HfPdSe2Te2 (Pm)

HfPdSe2Te2 was derived from HfZrSe2Te2 (Pm; itself made from ZrSSe by substitution) by replacing Zr by Pd.

Structure relaxed by PBE+D3(BJ) in the program VASP.

Computing times, on virtual CPUs of a shared server
Method | k-points | One run
PBE+D3(BJ) (VASP) | 6×9×6 | 1.7 min on 1 CPU
One run is the wall time to compute the 6-atom cell from scratch, at fixed geometry with those k-points, plus any analysis of its bands, orbitals and charges, which differs between methods.

The plasma energy is the unscreened one, from the bands' slopes on the Fermi surface, which was sampled on a fine grid of its own, and not on the k-mesh. It is not the plasmon's energy, which is shifted by transitions between bands. Among metals that have been measured, Drude fits to optical data mostly come within 10% of such values for simple and noble metals. They are up to about 40% lower for transition metals and their compounds, and lower still for strongly correlated ones. The mean over directions is a root mean square. Spin-orbit coupling can matter with Hf: in tests on metals with 5d elements, it lowered the plasma energy by 5% typically and 17% at most. The product ρλ of resistivity and mean free path follows from the Fermi surface alone, which was sampled on a fine grid of its own, and not on the k-mesh. It assumes one mean free path λ for all electrons, and gives neither ρ nor λ by itself. The smaller it is, the less resistivity a thin film's or wire's surfaces add. As a guide to real films it is rough: among metals that have been measured, fits to resistivity against thickness match it for some, and are larger for most, at times tenfold. The mean over directions is a harmonic one. Spin-orbit coupling can matter with Hf: in tests on W and Pt, it raised ρλ by 10 to 25%.

Formation energy (eV/atom): PBE+D3(BJ) gives −0.623
Volume per atom (Å³): PBE+D3(BJ) gives 23.95
Drude plasma energy (mean over directions), in eV: PBE+D3(BJ) gives 2.18
Resistivity times mean free path, ρλ (mean over directions), in 10⁻¹⁶ Ω m²: PBE+D3(BJ) gives 39.7

It has no band gap in PBE+D3(BJ), and the states at the Fermi level are mainly Te p, Se p and Pd d.

{"space_group": "Pm (No. 6)", "abc_angstrom": [5.96, 3.841, 6.278], "angles": [90, 90.65, 90], "sites": [["Se", "1a", 0.7257, 0, 0.3613], ["Se", "1b", 0.7448, 0.5, 0.8368], ["Pd", "1b", 0.9923, 0.5, 0.4673], ["Te", "1b", 0.3198, 0.5, 0.145], ["Te", "1a", 0.2397, 0, 0.6468], ["Hf", "1a", 0.9777, 0, 0.0428]]}